Computed properties of Li2Ag5 (C2/m)

The starting structure is that of Ag (Fm-3m), with 2/7 of the Ag replaced by Li in one ordered arrangement.

Method
We optimised the atoms and lattice with plane-wave PBE in GPAW, keeping the symmetry. For comparison we relaxed it with the machine-learned potential PET-OMAD-S.

Computing times, on virtual CPUs of a shared server
Method | k-points | One run
PBE (GPAW) | 13×13×5 | 3.9 min on 8 CPUs
PET-OMAD-S | n/a | under 1 s on 1 CPU
One run is the wall time to compute the 7-atom cell from scratch, at fixed geometry with those k-points, plus any analysis of its bands, orbitals and charges, which differs between methods.

The density of states is a broadened average over interpolated bands, and can be 20% or more from the value at the Fermi level itself.

Structure
The crystal is monoclinic (C2/m). Its primitive cell in extended XYZ format, in Å:
7
Lattice="4.8416 -1.447 0.0046 4.8416 1.447 0.0046 -0.8686 0 8.5579" pbc="T T T"
Li 3.128 0 3.616
Li 5.687 0 4.951
Ag 8.346 0 6.018
Ag 1.32 0 7.287
Ag 4.842 0 0.005
Ag 7.494 0 1.28
Ag 0.469 0 2.549

Properties
Formation energy (eV/atom): PBE gives −0.113, PET-OMAD-S gives −0.093
Volume per atom (Å³): PBE gives 17.13, PET-OMAD-S gives 16.09
Bulk modulus (GPa): PET-OMAD-S gives 67
Density of states at E_F (states/eV per atom): PBE gives 0.29

It has no band gap in PBE, and the states at the Fermi level are mainly Ag p, Ag d and Ag s.

Stability
At 0 K, PET-OMAD-S finds no imaginary vibration in a supercell of 56 atoms.